Relaxed structures: ScZn2

One point defect at a time was put into ScZn2: Sc vacancy; Zn-on-Sc antisite; Zn vacancy. The perfect cell has 36 atoms. Its lattice was held, and the atoms relaxed.

ScZn2 (P6/mmm), relaxed in LDA (our DFT code):
{"group": "P6/mmm", "cell": {"a": 4.231, "c": 3.096}, "sites": [["Sc", "1a", 0, 0, 0], ["Zn", "2d", "1/3", "2/3", 0.5]]}

A neutral Sc vacancy in ScZn2 (P6/mmm), 36-atom cell, relaxed in r2SCAN (our DFT code):
{"group": "P6/mmm", "cell": {"a": 8.614, "c": 9.578}, "sites": [["Sc", "2e", 0, 0, 0.3271], ["Sc", "3f", 0, 0.5, 0], ["Sc", "6i", 0, 0.5, 0.3323], ["Zn", "2d", "1/3", "2/3", 0.5], ["Zn", "4h", "1/3", "2/3", 0.1608], ["Zn", "6m", 0.1658, 0.3316, 0.5], ["Zn", "12o", 0.1664, 0.3328, 0.1655]]}

A neutral Sc vacancy in ScZn2 (P6/mmm), 36-atom cell, relaxed in PBEsol (VASP):
{"group": "P6/mmm", "cell": {"a": 8.59, "c": 9.416}, "sites": [["Sc", "2e", 0, 0, 0.3259], ["Sc", "3f", 0, 0.5, 0], ["Sc", "6i", 0, 0.5, 0.3325], ["Zn", "2d", "1/3", "2/3", 0.5], ["Zn", "4h", "1/3", "2/3", 0.1614], ["Zn", "6m", 0.1657, 0.3315, 0.5], ["Zn", "12o", 0.1665, 0.333, 0.1649]]}

A neutral Sc vacancy in ScZn2 (P6/mmm), 36-atom cell, relaxed in LDA (our DFT code):
{"group": "P6/mmm", "cell": {"a": 8.462, "c": 9.289}, "sites": [["Sc", "2e", 0, 0, 0.325], ["Sc", "3f", 0, 0.5, 0], ["Sc", "6i", 0, 0.5, 0.3326], ["Zn", "2d", "1/3", "2/3", 0.5], ["Zn", "4h", "1/3", "2/3", 0.1606], ["Zn", "6m", 0.1656, 0.3313, 0.5], ["Zn", "12o", 0.1665, 0.3331, 0.1653]]}

A neutral Zn-on-Sc antisite in ScZn2 (P6/mmm), 36-atom cell, relaxed in r2SCAN (our DFT code):
{"group": "P6/mmm", "cell": {"a": 8.614, "c": 9.578}, "sites": [["Sc", "2e", 0, 0, 0.3311], ["Sc", "3f", 0, 0.5, 0], ["Sc", "6i", 0, 0.5, 0.3329], ["Zn", "1a", 0, 0, 0], ["Zn", "2d", "1/3", "2/3", 0.5], ["Zn", "4h", "1/3", "2/3", 0.1625], ["Zn", "6m", 0.1661, 0.3322, 0.5], ["Zn", "12o", 0.166, 0.3321, 0.1667]]}

A neutral Zn-on-Sc antisite in ScZn2 (P6/mmm), 36-atom cell, relaxed in PBEsol (VASP):
{"group": "P6/mmm", "cell": {"a": 8.59, "c": 9.416}, "sites": [["Sc", "2e", 0, 0, 0.3309], ["Sc", "3f", 0, 0.5, 0], ["Sc", "6i", 0, 0.5, 0.3329], ["Zn", "1a", 0, 0, 0], ["Zn", "2d", "1/3", "2/3", 0.5], ["Zn", "4h", "1/3", "2/3", 0.1637], ["Zn", "6m", 0.1662, 0.3324, 0.5], ["Zn", "12o", 0.1661, 0.3321, 0.1663]]}

A neutral Zn-on-Sc antisite in ScZn2 (P6/mmm), 36-atom cell, relaxed in LDA (our DFT code):
{"group": "P6/mmm", "cell": {"a": 8.462, "c": 9.289}, "sites": [["Sc", "2e", 0, 0, 0.331], ["Sc", "3f", 0, 0.5, 0], ["Sc", "6i", 0, 0.5, 0.3329], ["Zn", "1a", 0, 0, 0], ["Zn", "2d", "1/3", "2/3", 0.5], ["Zn", "4h", "1/3", "2/3", 0.1638], ["Zn", "6m", 0.1662, 0.3324, 0.5], ["Zn", "12o", 0.1659, 0.3319, 0.1663]]}

A neutral Zn vacancy in ScZn2 (P6/mmm), 36-atom cell, relaxed in r2SCAN (our DFT code):
{"group": "P-6m2", "cell": {"a": 8.614, "c": 9.578}, "sites": [["Sc", "1d", "1/3", "2/3", 0.5], ["Sc", "2h", "1/3", "2/3", 0.1696], ["Sc", "3k", 0.3404, 0.1702, 0.5], ["Sc", "6n", 0.3238, 0.1619, 0.1663], ["Zn", "1e", "2/3", "1/3", 0], ["Zn", "2g", 0, 0, 0.3558], ["Zn", "2i", "2/3", "1/3", 0.3259], ["Zn", "3j", 0.1673, 0.3347, 0], ["Zn", "3j", 0.5009, 0.0017, 0], ["Zn", "6n", 0.1661, 0.3322, 0.3346], ["Zn", "6n", 0.5002, 0.0004, 0.3285]]}

A neutral Zn vacancy in ScZn2 (P6/mmm), 36-atom cell, relaxed in PBEsol (VASP):
{"group": "P-6m2", "cell": {"a": 8.59, "c": 9.416}, "sites": [["Sc", "1d", "1/3", "2/3", 0.5], ["Sc", "2h", "1/3", "2/3", 0.1695], ["Sc", "3k", 0.3413, 0.1706, 0.5], ["Sc", "6n", 0.3235, 0.1617, 0.1662], ["Zn", "1e", "2/3", "1/3", 0], ["Zn", "2g", 0, 0, 0.354], ["Zn", "2i", "2/3", "1/3", 0.3254], ["Zn", "3j", 0.1668, 0.3335, 0], ["Zn", "3j", 0.5008, 0.0017, 0], ["Zn", "6n", 0.1662, 0.3325, 0.3361], ["Zn", "6n", 0.5002, 0.0004, 0.3264]]}

A neutral Zn vacancy in ScZn2 (P6/mmm), 36-atom cell, relaxed in LDA (our DFT code):
{"group": "P-6m2", "cell": {"a": 8.462, "c": 9.289}, "sites": [["Sc", "1d", "1/3", "2/3", 0.5], ["Sc", "2h", "1/3", "2/3", 0.1699], ["Sc", "3k", 0.3419, 0.1709, 0.5], ["Sc", "6n", 0.3226, 0.1613, 0.1659], ["Zn", "1e", "2/3", "1/3", 0], ["Zn", "2g", 0, 0, 0.3548], ["Zn", "2i", "2/3", "1/3", 0.3255], ["Zn", "3j", 0.1674, 0.3347, 0], ["Zn", "3j", 0.501, 0.0019, 0], ["Zn", "6n", 0.1662, 0.3324, 0.337], ["Zn", "6n", 0.5002, 0.0005, 0.3243]]}
